Crystal record: In8C4S2TeSe (Imm2)

In8C4S2TeSe was modelled from Sc4C2SSe (P-6m2) by replacing 50% of the Se by Te in an ordered pattern, then replacing Sc by In.

How was it computed?
We optimised the atoms and lattice with plane-wave PBEsol, keeping the symmetry. We then ran the hybrid HSE06 on the result. For comparison we relaxed it with the machine-learned potential PET-OMAD-S.

Computing times, on virtual CPUs of a shared AMD EPYC server
Method | k-points | One run
PBEsol | 9×9×9 | 3.2 min on 2 CPUs
r2SCAN | 9×9×9 | 3.1 min on 2 CPUs
HSE06 | 9×9×9 | 6.1 min on 16 CPUs
HISS | 9×9×9 | 4.5 min on 16 CPUs
PET-OMAD-S | n/a | under 1 s on 1 CPU
One run is the wall time to compute the 16-atom cell from scratch, at fixed geometry with those k-points, plus any analysis of its bands, orbitals and charges, which differs between methods.

A machine-learned potential finds that this structure, once disturbed, distorts and gains at least 6 meV per atom. The formation energy's elemental references include diamond-cubic C and the S8 molecule. HSE06 tends to make a metal's bands too wide and its moments too large, so a GGA is often nearer to measurement. The density of states is a broadened average over interpolated bands, and can be 20% or more from the value at the Fermi level itself.

What does the calculation predict?
Formation energy (eV/atom): PBEsol gives 0.473, PET-OMAD-S gives 0.476
Volume per atom (Å³): PBEsol gives 17.72, PET-OMAD-S gives 17.79
Density of states within 0.4 eV of E_F (states/eV per atom): PBEsol gives 0.26, HSE06 gives 0.15

It has no band gap in PBEsol. It has none in HSE06 or HISS either.

What is known of its stability?
At 0 K, PET-OMAD-S finds a vibration that is very soft or unstable. In PBEsol it is unstable against its elements.

Where are the atoms?
{"space_group": "Imm2 (No. 44)", "abc_angstrom": [3.588, 25.357, 6.233], "angles": [90, 90, 90], "sites": [["C", "4d", 0, 0.3696, 0.33], ["C", "4d", 0, 0.1305, 0.3369], ["S", "4d", 0, 0.2518, 0.6659], ["In", "4d", 0, 0.1776, 0.995], ["In", "4d", 0, 0.3206, 0.0041], ["In", "4d", 0, 0.0817, 0.6587], ["In", "4d", 0, 0.4146, 0.6741], ["Te", "2a", 0, 0, 0.0044], ["Se", "2b", 0.5, 0, 0.4995]]}